Relaxed structures: SnSi3Ge4

The amount of Bi in strained SnSi3Ge4 was varied, by putting it in place of one Ge atom (next to 4 Si) in cells of 32, 16 and 8 atoms. In each cell the atoms and the lattice normal to the strained plane relaxed.

SnSi3Ge4 (Amm2), under -2.4% of biaxial strain in the (010) plane ({110} on the underlying cubic axes), relaxed in PBE (VASP):
{"group": "Amm2", "cell": {"a": 3.969, "b": 8.234, "c": 11.257}, "sites": [["Ge", "2b", 0.5, 0, 0.1261], ["Ge", "2b", 0.5, 0, 0.6396], ["Ge", "4d", 0, 0.2365, 0.8702], ["Si", "2a", 0, 0, 0.999], ["Si", "4e", 0.5, 0.2486, 0.7491], ["Sn", "2a", 0, 0, 0.4968]]}

Bi substituting for Ge (next to 4 Si) in SnSi3Ge4 (Amm2), under -2.4% of biaxial strain in the (010) plane ({110} on the underlying cubic axes), 6.25% Bi, relaxed in PBE (VASP):
{"group": "Imm2", "cell": {"a": 8.414, "b": 15.875, "c": 11.257}, "sites": [["Bi", "2a", 0, 0, 0.1323], ["Ge", "2a", 0, 0, 0.6391], ["Ge", "2b", 0, 0.5, 0.1295], ["Ge", "2b", 0, 0.5, 0.6336], ["Ge", "4d", 0, 0.2491, 0.6388], ["Ge", "4d", 0, 0.2493, 0.1304], ["Ge", "8e", 0.2307, 0.3729, 0.876], ["Ge", "8e", 0.2385, 0.1261, 0.8666], ["Si", "4c", 0.2223, 0.5, 0.7606], ["Si", "4c", 0.247, 0, 0.7464], ["Si", "4d", 0, 0.1351, 0.9865], ["Si", "4d", 0, 0.3739, 0.0054], ["Si", "8e", 0.2467, 0.2518, 0.7465], ["Sn", "4d", 0, 0.1243, 0.4935], ["Sn", "4d", 0, 0.373, 0.4931]]}

Bi substituting for Ge (next to 4 Si) in SnSi3Ge4 (Amm2), under -2.4% of biaxial strain in the (010) plane ({110} on the underlying cubic axes), 12.5% Bi, relaxed in PBE (VASP):
16
Lattice="0 7.9373 0 -5.6284 -3.9686 -4.2874 -5.6284 -3.9686 4.2874" pbc="T T T"
Ge -4.186 0.02 -2.289
Ge -4.186 3.949 -2.289
Si -8.398 -1.984 -2.106
Si -8.511 -5.953 -1.879
Si -11.181 -7.828 0
Si -11.181 -4.078 0
Ge -7.22 -1.984 0
Sn -5.517 -0.058 0
Ge -7.077 1.984 0
Ge -1.471 1.984 0
Sn -5.517 4.027 0
Bi -1.585 5.953 0
Si -8.511 -5.953 1.879
Si -8.398 -1.984 2.106
Ge -4.186 0.02 2.289
Ge -4.186 3.949 2.289

Bi substituting for Ge (next to 4 Si) in SnSi3Ge4 (Amm2), under -2.4% of biaxial strain in the (010) plane ({110} on the underlying cubic axes), 25% Bi, relaxed in PBE (VASP):
8
Lattice="0 -3.9686 0 -5.6284 0 4.4942 -5.6284 0 -4.4942" pbc="T T T"
Ge -4.209 0 -2.477
Si -8.464 -1.984 -1.911
Ge -7.05 -1.984 0
Bi -1.713 -1.984 0
Si -11.174 0 0
Sn -5.372 0 0
Si -8.464 -1.984 1.911
Ge -4.209 0 2.477
